Relaxed structures: Mg2Ni

The crystal structure of Mg2Ni was changed from P6222 to Ibam or Fm-3m. The composition was held, and the atoms and the lattice relaxed within each structure's symmetry.

Mg2Ni (I4/mcm), relaxed in r2SCAN (VASP):
{"group": "I4/mcm", "cell": {"a": 6.161, "c": 5.285}, "sites": [["Mg", "8h", 0.1762, 0.3238, 0.5], ["Ni", "4a", 0, 0, 0.25]]}

Mg2Ni (I4/mcm), relaxed in PBEsol (VASP):
{"group": "I4/mcm", "cell": {"a": 6.178, "c": 5.256}, "sites": [["Mg", "8h", 0.1763, 0.3237, 0.5], ["Ni", "4a", 0, 0, 0.25]]}

Mg2Ni (Fm-3m), relaxed in r2SCAN (VASP):
{"group": "Fm-3m", "cell": {"a": 6.082}, "sites": [["Mg", "8c", 0.25, 0.25, 0.25], ["Ni", "4a", 0, 0, 0]]}

Mg2Ni (Fm-3m), relaxed in PBEsol (VASP):
{"group": "Fm-3m", "cell": {"a": 6.073}, "sites": [["Mg", "8c", 0.25, 0.25, 0.25], ["Ni", "4a", 0, 0, 0]]}
